Relaxed structures: Mg2Y

In Mg2Y, every Mg atom was replaced by Sc or Zn. Each began in the structure of Mg2Y, and the atoms and the lattice relaxed within its symmetry.

Mg2Y (P6/mmm), relaxed in PBEsol (our DFT code):
{"group": "P6/mmm", "cell": {"a": 5.184, "c": 3.273}, "sites": [["Mg", "2d", "1/3", "2/3", 0.5], ["Y", "1a", 0, 0, 0]]}

Mg2Y (P6/mmm), relaxed in LDA (GPAW):
{"group": "P6/mmm", "cell": {"a": 5.109, "c": 3.234}, "sites": [["Mg", "2d", "1/3", "2/3", 0.5], ["Y", "1a", 0, 0, 0]]}

Mg2Y (P6/mmm), relaxed in r2SCAN (our DFT code):
{"group": "P6/mmm", "cell": {"a": 5.2, "c": 3.382}, "sites": [["Mg", "2d", "1/3", "2/3", 0.5], ["Y", "1a", 0, 0, 0]]}

Mg2Y (P6/mmm), relaxed in OFR2 (VASP):
{"group": "P6/mmm", "cell": {"a": 5.161, "c": 3.313}, "sites": [["Mg", "2d", "1/3", "2/3", 0.5], ["Y", "1a", 0, 0, 0]]}

Mg2Y (P6/mmm), relaxed in HISS (our DFT code):
{"group": "P6/mmm", "cell": {"a": 5.189, "c": 3.483}, "sites": [["Mg", "2d", "1/3", "2/3", 0.5], ["Y", "1a", 0, 0, 0]]}

Mg2Y (P6/mmm), relaxed in HSE06 (our DFT code):
{"group": "P6/mmm", "cell": {"a": 5.187, "c": 3.454}, "sites": [["Mg", "2d", "1/3", "2/3", 0.5], ["Y", "1a", 0, 0, 0]]}

Mg2Y (P6/mmm), relaxed in vdW-DF-cx (SIESTA):
{"group": "P6/mmm", "cell": {"a": 5.208, "c": 3.298}, "sites": [["Mg", "2d", "1/3", "2/3", 0.5], ["Y", "1a", 0, 0, 0]]}

Sc2Y (P6/mmm), relaxed in PBEsol (our DFT code):
{"group": "P6/mmm", "cell": {"a": 5.243, "c": 3.261}, "sites": [["Sc", "2d", "1/3", "2/3", 0.5], ["Y", "1a", 0, 0, 0]]}

Sc2Y (P6/mmm), relaxed in LDA (GPAW):
{"group": "P6/mmm", "cell": {"a": 5.158, "c": 3.221}, "sites": [["Sc", "2d", "1/3", "2/3", 0.5], ["Y", "1a", 0, 0, 0]]}

Sc2Y (P6/mmm), relaxed in r2SCAN (our DFT code):
{"group": "P6/mmm", "cell": {"a": 5.353, "c": 3.317}, "sites": [["Sc", "2d", "1/3", "2/3", 0.5], ["Y", "1a", 0, 0, 0]]}

Sc2Y (P6/mmm), relaxed in OFR2 (VASP):
{"group": "P6/mmm", "cell": {"a": 5.303, "c": 3.294}, "sites": [["Sc", "2d", "1/3", "2/3", 0.5], ["Y", "1a", 0, 0, 0]]}

Sc2Y (P6/mmm), relaxed in HISS (our DFT code):
{"group": "P6/mmm", "cell": {"a": 5.489, "c": 3.232}, "sites": [["Sc", "2d", "1/3", "2/3", 0.5], ["Y", "1a", 0, 0, 0]]}

Sc2Y (P6/mmm), relaxed in HSE06 (our DFT code):
{"group": "P6/mmm", "cell": {"a": 5.437, "c": 3.246}, "sites": [["Sc", "2d", "1/3", "2/3", 0.5], ["Y", "1a", 0, 0, 0]]}

Sc2Y (P6/mmm), relaxed in vdW-DF-cx (SIESTA):
{"group": "P6/mmm", "cell": {"a": 5.248, "c": 3.262}, "sites": [["Sc", "2d", "1/3", "2/3", 0.5], ["Y", "1a", 0, 0, 0]]}

Zn2Y (P6/mmm), relaxed in LDA (GPAW):
{"group": "P6/mmm", "cell": {"a": 4.322, "c": 3.442}, "sites": [["Y", "1a", 0, 0, 0], ["Zn", "2d", "1/3", "2/3", 0.5]]}

Zn2Y (P6/mmm), relaxed in r2SCAN (our DFT code):
{"group": "P6/mmm", "cell": {"a": 4.424, "c": 3.529}, "sites": [["Y", "1a", 0, 0, 0], ["Zn", "2d", "1/3", "2/3", 0.5]]}
